Relaxed structures: VSnS3Te

One point defect at a time was put into VSnS3Te: S vacancy (site 1 of 3); S-on-Te antisite; S interstitial. The perfect cell has 24 atoms. Its lattice was held, and the atoms relaxed.

VSnS3Te (P3m1), spin-polarized, relaxed in r2SCAN+D3(BJ):
{"group": "P3m1", "cell": {"a": 3.585, "c": 12.275}, "sites": [["S", "1a", 0, 0, 0.7487], ["S", "1b", "1/3", "2/3", 0.9915], ["S", "1c", "2/3", "1/3", 0.2341], ["Sn", "1a", 0, 0, 0.1124], ["Te", "1b", "1/3", "2/3", 0.5059], ["V", "1c", "2/3", "1/3", 0.6575]]}

VSnS3Te (P3m1), spin-polarized, relaxed in rVV10:
{"group": "P3m1", "cell": {"a": 3.648, "c": 12.156}, "sites": [["S", "1a", 0, 0, 0.7485], ["S", "1b", "1/3", "2/3", 0.988], ["S", "1c", "2/3", "1/3", 0.2386], ["Sn", "1a", 0, 0, 0.1129], ["Te", "1b", "1/3", "2/3", 0.5039], ["V", "1c", "2/3", "1/3", 0.658]]}

A neutral S vacancy (site 1 of 3) in VSnS3Te (P3m1), 24-atom cell, spin-polarized, relaxed in r2SCAN+D3(BJ) (doubtful: the cell, or its vacuum, may be too small for this result):
{"group": "P3m1", "cell": {"a": 7.17, "c": 12.275}, "sites": [["S", "1b", "1/3", "2/3", 0.2363], ["S", "1c", "2/3", "1/3", 0.9937], ["S", "3d", 0.1666, 0.3332, 0.993], ["S", "3d", 0.332, 0.166, 0.2361], ["S", "3d", 0.5059, 0.0118, 0.7525], ["Sn", "1a", 0, 0, 0.114], ["Sn", "3d", 0.5, 0, 0.1145], ["Te", "1c", "2/3", "1/3", 0.4761], ["Te", "3d", 0.1617, 0.3235, 0.5205], ["V", "1b", "1/3", "2/3", 0.6609], ["V", "3d", 0.4025, 0.2013, 0.6403]]}

A neutral S vacancy (site 1 of 3) in VSnS3Te (P3m1), 24-atom cell, spin-polarized, relaxed in rVV10 (doubtful: the cell, or its vacuum, may be too small for this result):
{"group": "P3m1", "cell": {"a": 7.297, "c": 12.156}, "sites": [["S", "1b", "1/3", "2/3", 0.241], ["S", "1c", "2/3", "1/3", 0.9904], ["S", "3d", 0.1666, 0.3332, 0.9892], ["S", "3d", 0.3309, 0.1654, 0.2402], ["S", "3d", 0.5032, 0.0065, 0.7568], ["Sn", "1a", 0, 0, 0.1134], ["Sn", "3d", 0, 0.5, 0.1149], ["Te", "1c", "2/3", "1/3", 0.4691], ["Te", "3d", 0.1595, 0.3191, 0.5173], ["V", "1b", "1/3", "2/3", 0.6527], ["V", "3d", 0.4211, 0.2105, 0.6432]]}

A neutral S-on-Te antisite in VSnS3Te (P3m1), 24-atom cell, spin-polarized, relaxed in r2SCAN+D3(BJ):
{"group": "P3m1", "cell": {"a": 7.17, "c": 12.275}, "sites": [["S", "1a", 0, 0, 0.5345], ["S", "1a", 0, 0, 0.9921], ["S", "1b", "1/3", "2/3", 0.7296], ["S", "1c", "2/3", "1/3", 0.2349], ["S", "3d", 0.0013, 0.5006, 0.9925], ["S", "3d", 0.1659, 0.3319, 0.2353], ["S", "3d", 0.3403, 0.1701, 0.7505], ["Sn", "1b", "1/3", "2/3", 0.1147], ["Sn", "3d", 0.3333, 0.1667, 0.1131], ["Te", "3d", 0.0053, 0.5027, 0.5038], ["V", "1c", "2/3", "1/3", 0.6471], ["V", "3d", 0.1527, 0.3054, 0.6538]]}

A neutral S-on-Te antisite in VSnS3Te (P3m1), 24-atom cell, spin-polarized, relaxed in rVV10:
{"group": "P3m1", "cell": {"a": 7.297, "c": 12.156}, "sites": [["S", "1a", 0, 0, 0.2397], ["S", "1b", "1/3", "2/3", 0.5323], ["S", "1b", "1/3", "2/3", 0.9889], ["S", "1c", "2/3", "1/3", 0.7301], ["S", "3d", 0.0022, 0.5011, 0.2402], ["S", "3d", 0.163, 0.3261, 0.7511], ["S", "3d", 0.3351, 0.1675, 0.9894], ["Sn", "1c", "2/3", "1/3", 0.1161], ["Sn", "3d", 0.1667, 0.3334, 0.1138], ["Te", "3d", 0.3378, 0.1689, 0.501], ["V", "1a", 0, 0, 0.6451], ["V", "3d", 0.0312, 0.5156, 0.6538]]}

A neutral S interstitial in VSnS3Te (P3m1), 24-atom cell, spin-polarized, relaxed in r2SCAN+D3(BJ):
{"group": "P3m1", "cell": {"a": 7.17, "c": 12.275}, "sites": [["S", "1a", 0, 0, 0.4148], ["S", "1a", 0, 0, 0.7362], ["S", "1b", "1/3", "2/3", 0.225], ["S", "1c", "2/3", "1/3", 0.9833], ["S", "3d", 0.1649, 0.3299, 0.9849], ["S", "3d", 0.3383, 0.1692, 0.2266], ["S", "3d", 0.5054, 0.0107, 0.7587], ["Sn", "1a", 0, 0, 0.1085], ["Sn", "3d", 0, 0.5, 0.1034], ["Te", "1c", "2/3", "1/3", 0.5029], ["Te", "3d", 0.1849, 0.3698, 0.5031], ["V", "1b", "1/3", "2/3", 0.691], ["V", "3d", 0.3467, 0.1734, 0.66]]}

A neutral S interstitial in VSnS3Te (P3m1), 24-atom cell, spin-polarized, relaxed in rVV10:
{"group": "P3m1", "cell": {"a": 7.297, "c": 12.156}, "sites": [["S", "1a", 0, 0, 0.4052], ["S", "1a", 0, 0, 0.7359], ["S", "1b", "1/3", "2/3", 0.2286], ["S", "1c", "2/3", "1/3", 0.9779], ["S", "3d", 0.1648, 0.3296, 0.9802], ["S", "3d", 0.3392, 0.1696, 0.2302], ["S", "3d", 0.5052, 0.0105, 0.7576], ["Sn", "1a", 0, 0, 0.1078], ["Sn", "3d", 0.0002, 0.5001, 0.1028], ["Te", "1c", "2/3", "1/3", 0.5038], ["Te", "3d", 0.1833, 0.3665, 0.5061], ["V", "1b", "1/3", "2/3", 0.6998], ["V", "3d", 0.3452, 0.1726, 0.6606]]}
